Relaxed structures: K3TaNb2O9

One point defect at a time was put into K3TaNb2O9: O vacancy (site 7 of 9); Nb vacancy (site 1 of 2). The perfect cell has 30 atoms. Its lattice was held, and the atoms relaxed.

K3TaNb2O9 (Pm), relaxed in r2SCAN+rVV10:
{"group": "Pm", "cell": {"a": 4.009, "b": 3.969, "c": 12.032, "beta": 90.12}, "sites": [["K", "1b", 0.5135, 0.5, 0.4947], ["K", "1b", 0.5156, 0.5, 0.8283], ["K", "1b", 0.5171, 0.5, 0.1618], ["Nb", "1a", 0.0003, 0, 0.6654], ["Nb", "1a", 0.001, 0, 0.3319], ["O", "1a", 0.0269, 0, 0.8235], ["O", "1a", 0.0272, 0, 0.1563], ["O", "1a", 0.0283, 0, 0.4899], ["O", "1a", 0.5266, 0, 0.9905], ["O", "1a", 0.5315, 0, 0.6575], ["O", "1a", 0.5319, 0, 0.3241], ["O", "1b", 0.0261, 0.5, 0.9896], ["O", "1b", 0.0317, 0.5, 0.6567], ["O", "1b", 0.0324, 0.5, 0.3234], ["Ta", "1a", 0.0138, 0, 0.9983]]}

A neutral O vacancy (site 7 of 9) in K3TaNb2O9 (Pm), 30-atom cell, spin-polarized, relaxed in r2SCAN:
29
Lattice="-4.0277 3.9758 -0.0017 4.0277 3.9758 0.0017 0.0379 3.9758 -12.0848" pbc="T T T"
O 0.125 5.92 -12.065
O 0.125 9.983 -12.065
O 0.119 7.952 -10.182
K -1.896 5.964 -10.134
K 2.132 5.964 -10.133
O 0.112 5.923 -8.239
O -1.941 7.952 -8.209
Nb 0.11 7.952 -8.189
O 2.162 7.952 -8.204
O 0.112 9.98 -8.239
Nb 0.109 3.976 -7.906
O 0.104 7.952 -6.214
O 0.105 3.976 -6.085
K -1.91 5.963 -6.096
K 2.118 5.965 -6.095
Nb 0.099 7.952 -4.256
O 0.099 1.988 -4.113
O -1.915 3.976 -4.115
O 2.113 3.976 -4.114
O 0.099 5.964 -4.113
Nb 0.099 3.976 -4.014
K -1.92 5.963 -2.17
K 2.108 5.965 -2.168
O 0.092 7.952 -2.124
O 0.094 3.976 -1.991
Ta 0.089 7.952 -0.326
O -1.97 3.976 -0.01
Ta 0.088 3.976 -0.035
O 2.145 3.976 -0.004

A neutral O vacancy (site 7 of 9) in K3TaNb2O9 (Pm), 30-atom cell, spin-polarized, relaxed in PBEsol (doubtful):
29
Lattice="-4.0102 3.9714 -0.0036 4.0102 3.9714 0.0036 0.0319 3.9714 -12.0241" pbc="T T T"
O 0.119 5.916 -12.01
O 0.119 9.97 -12.01
K -1.893 5.957 -10.083
K 2.118 5.957 -10.08
O 0.113 7.943 -10.122
O 0.107 5.92 -8.185
O -1.935 7.943 -8.168
Nb 0.106 7.943 -8.15
O 2.148 7.943 -8.161
O 0.107 9.966 -8.185
Nb 0.106 3.971 -7.873
O 0.101 7.943 -6.178
O 0.102 3.971 -6.051
K -1.904 5.957 -6.067
K 2.106 5.958 -6.063
Nb 0.097 7.943 -4.228
O 0.097 1.985 -4.094
O -1.909 3.971 -4.097
O 2.102 3.971 -4.093
O 0.097 5.957 -4.094
Nb 0.097 3.971 -3.995
K -1.913 5.957 -2.161
K 2.097 5.958 -2.158
O 0.091 7.943 -2.123
O 0.092 3.971 -1.993
Ta 0.088 7.943 -0.318
O -1.959 3.971 -0.009
Ta 0.087 3.971 -0.036
O 2.134 3.971 -0.003

A neutral O vacancy (site 7 of 9) in K3TaNb2O9 (Pm), 30-atom cell, spin-polarized, relaxed in r2SCAN+rVV10:
29
Lattice="-4.0094 3.9694 -0.0029 4.0094 3.9694 0.0029 0.034 3.9694 -12.0318" pbc="T T T"
O 0.121 5.911 -12.01
O 2.168 7.939 -12.028
O 0.121 9.966 -12.01
K -1.89 5.954 -10.092
K 2.119 5.954 -10.089
O 0.115 7.939 -10.136
O 0.109 5.915 -8.205
O -1.933 7.939 -8.182
Nb 0.107 7.939 -8.154
O 2.149 7.939 -8.176
O 0.109 9.962 -8.205
Nb 0.107 3.969 -7.882
O 0.102 7.939 -6.186
O 0.103 3.969 -6.061
K -1.903 5.953 -6.073
K 2.107 5.955 -6.07
Nb 0.097 7.939 -4.233
O 0.097 1.984 -4.094
O -1.908 3.969 -4.096
O 2.102 3.969 -4.094
O 0.097 5.954 -4.094
Nb 0.097 3.969 -3.999
K -1.912 5.953 -2.157
K 2.097 5.955 -2.154
O 0.091 7.939 -2.113
O 0.092 3.969 -1.984
Ta 0.088 7.939 -0.315
O -1.96 3.969 -0.002
Ta 0.087 3.969 -0.035

A neutral Nb vacancy (site 1 of 2) in K3TaNb2O9 (Pm), 30-atom cell, spin-polarized, relaxed in r2SCAN:
29
Lattice="-4.0277 3.9758 -0.0017 4.0277 3.9758 0.0017 0.0379 3.9758 -12.0848" pbc="T T T"
Ta 0.087 7.952 -12.07
O 0.15 3.976 -10.26
O 0.146 7.952 -10.163
K -1.906 5.961 -10.119
K 2.122 5.966 -10.117
O 0.147 5.978 -8.208
O -1.857 7.952 -8.195
O 2.146 7.952 -8.2
O 0.147 9.925 -8.208
Nb 0.065 7.952 -8.073
Nb 0.063 3.976 -8.044
O 0.139 3.976 -6.272
O 0.143 7.952 -6.184
K -1.924 5.977 -6.034
K 2.104 5.95 -6.032
O -0.015 1.88 -4.108
O -1.985 3.976 -4.111
O 2.238 3.976 -4.118
O -0.015 6.072 -4.108
Nb 0.202 7.952 -4.071
K 2.104 5.948 -2.178
K -1.923 5.98 -2.18
O 0.132 7.952 -2.067
O 0.119 3.976 -2.008
O 0.102 2.012 -0.162
O 0.102 5.94 -0.162
Ta -3.973 3.976 -0.091
O -1.915 3.976 -0.056
O 2.123 3.976 -0.064

A neutral Nb vacancy (site 1 of 2) in K3TaNb2O9 (Pm), 30-atom cell, spin-polarized, relaxed in r2SCAN+rVV10:
29
Lattice="-4.0094 3.9694 -0.0029 4.0094 3.9694 0.0029 0.034 3.9694 -12.0318" pbc="T T T"
Ta 0.1 7.939 -12.028
O 0.139 3.969 -10.204
K -1.896 5.952 -10.078
K 2.113 5.956 -10.075
O 0.136 7.939 -10.121
O 0.141 5.967 -8.169
O -1.859 7.939 -8.156
O 2.127 7.939 -8.162
O 0.141 9.91 -8.169
Nb 0.064 3.969 -7.999
Nb 0.066 7.939 -8.042
O 0.128 3.969 -6.221
O 0.138 7.939 -6.152
K 2.093 5.94 -6.003
K -1.916 5.968 -6.006
O -0.009 1.883 -4.089
O -1.963 3.969 -4.092
O 2.217 3.969 -4.096
O -0.009 6.056 -4.089
Nb 0.201 7.939 -4.056
K 2.097 5.938 -2.168
K -1.913 5.97 -2.171
O 0.128 7.939 -2.06
O 0.105 3.969 -2.023
O 0.097 2.008 -0.165
O 0.097 5.931 -0.165
Ta -3.939 3.969 -0.088
O -1.91 3.969 -0.064
O 2.107 3.969 -0.071
